Computed properties of ZrSnSi2O8 (Pm)

ZrSnSi2O8 was derived from SnSiO4 (Pmn21; itself made from SnO2 by substitution) by replacing 50% of the Sn by Ge in an ordered pattern, then replacing Ge by Zr.

Method
VASP relaxed the cell in PBEsol, with PBE PAW potentials (O, Si, Zr_sv, Sn_d), a 520 eV cutoff, Gaussian smearing of 0.02 eV. A copy was also relaxed with the machine-learned potential MACE-MPA-0 and r2SCAN (VASP).

Computing times, on virtual CPUs of a shared server
Method | k-points | One run
PBEsol (VASP) | 10×3×6 | 4.6 min on 1 CPU
r2SCAN (VASP) | 10×3×6 | 3.9 min on 2 CPUs
MACE-MPA-0 | n/a | 2 s on 1 CPU
One run is the wall time to compute the 12-atom cell from scratch, at fixed geometry with those k-points, plus any analysis of its bands, orbitals and charges, which differs between methods.

Structure
The crystal is monoclinic (Pm). Its primitive cell in extended XYZ format, in Å:
12
Lattice="2.9743 0 0 0 9.1588 -0.0005 0 -0.0003 4.4555" pbc="T T T"
O 1.487 6.89 1.036
O 1.487 0.198 3.56
O 0 7.396 3.014
O 0 8.991 1.332
O 1.487 1.787 0.758
O 1.487 4.885 3.543
O 0 2.283 3.241
O 0 4.222 1.318
Si 1.487 8.185 2.223
Si 0 0.992 4.452
Zr 0 5.891 0.01
Sn 1.487 3.232 2.242

Zr has 6 O at 2.02 to 2.12 Å; Si has 6 O at 1.76 to 1.91 Å; Sn has 6 O at 2.01 to 2.10 Å.

Properties
Property | Method and value
Band gap (eV) | PBEsol gives 1.98, r2SCAN gives 2.57
Formation energy (eV/atom) | PBEsol gives −2.572, MACE-MPA-0 gives −2.558
Volume per atom (Å³) | PBEsol gives 10.11, MACE-MPA-0 gives 10.40, r2SCAN gives 10.08
Bulk modulus (GPa) | MACE-MPA-0 gives 215
Harmonic-mean electron mass (m_e) | PBEsol gives 0.573
Harmonic-mean hole mass (m_e) | PBEsol gives 1.73

In PBEsol the gap is direct; the valence edge is mainly O p.

Stability
At 0 K, MACE-MPA-0 finds no imaginary vibration in a supercell of 48 atoms.